Relaxed structures: InAlN2

In InAlN2, every In atom was replaced by Sc or Ga. Each began in the structure of InAlN2, and the atoms and the lattice relaxed within its symmetry.

ScAlN2 (P3m1), held on the lattice of InAlN2, relaxed in PBEsol (VASP):
{"group": "P3m1", "cell": {"a": 3.315, "c": 10.852}, "sites": [["Al", "1a", 0, 0, 0.2421], ["Al", "1c", "2/3", "1/3", 0.0131], ["N", "1a", 0, 0, 0.4194], ["N", "1a", 0, 0, 0.9606], ["N", "1c", "2/3", "1/3", 0.1918], ["N", "1c", "2/3", "1/3", 0.6875], ["Sc", "1a", 0, 0, 0.7583], ["Sc", "1c", "2/3", "1/3", 0.4872]]}
